Relaxed structures: Ta2WMo2

Films of Ta2WMo2 with (010) faces were cut to different thicknesses. Each has the bulk's composition, and bare surfaces. Indices refer to the conventional cell of the ordered crystal (Fmmm). The in-plane lattice was held at the bulk's, and all atoms relaxed.

The (010) surface of Ta2WMo2 (Fmmm), 4.6 Å film, relaxed in PBEsol (VASP):
10
Lattice="11.3304 -0.0006 0 -0.4447 3.1436 0 0 0 15.2846" pbc="T T F"
Ta 4.42 0.625 6.481
Ta 6.466 2.518 6.481
Mo 8.847 1.251 6.64
Mo 2.038 1.892 6.64
W 0 0 6.667
Mo 2.261 0.32 8.645
W -0.222 1.572 8.617
Mo 8.625 2.823 8.645
Ta 6.688 0.946 8.804
Ta 4.198 2.197 8.804

The (010) surface of Ta2WMo2 (Fmmm), 6.9 Å film, relaxed in PBEsol (VASP):
15
Lattice="11.3304 -0.0006 0 -0.4447 3.1436 0 0 0 17.5692" pbc="T T F"
Ta 4.358 0.616 6.474
Ta 6.528 2.527 6.474
W 0 0 6.65
Mo 8.939 1.264 6.604
Mo 1.947 1.879 6.604
Mo 2.206 0.312 8.785
Ta 6.695 0.947 8.785
W -0.222 1.572 8.785
Ta 4.191 2.196 8.785
Mo 8.68 2.831 8.785
W 0 0 10.92
Mo 8.939 1.264 10.965
Mo 1.947 1.879 10.965
Ta 4.358 0.616 11.095
Ta 6.528 2.527 11.095

The (010) surface of Ta2WMo2 (Fmmm), 9.1 Å film, relaxed in PBEsol (VASP):
20
Lattice="11.3304 -0.0006 0 -0.4447 3.1436 0 0 0 19.8538" pbc="T T F"
Ta 4.343 0.614 6.472
Ta 6.543 2.529 6.472
Mo 8.947 1.266 6.613
Mo 1.938 1.877 6.613
W 0 0 6.666
Mo 2.187 0.309 8.786
Ta 6.705 0.948 8.756
W -0.222 1.572 8.813
Ta 4.18 2.195 8.756
Mo 8.699 2.834 8.786
W 0 0 11.041
Ta 4.403 0.623 11.098
Mo 8.921 1.262 11.067
Mo 1.965 1.881 11.067
Ta 6.483 2.52 11.098
Mo 2.161 0.306 13.241
W -0.222 1.572 13.187
Mo 8.725 2.837 13.241
Ta 6.765 0.957 13.382
Ta 4.12 2.186 13.382
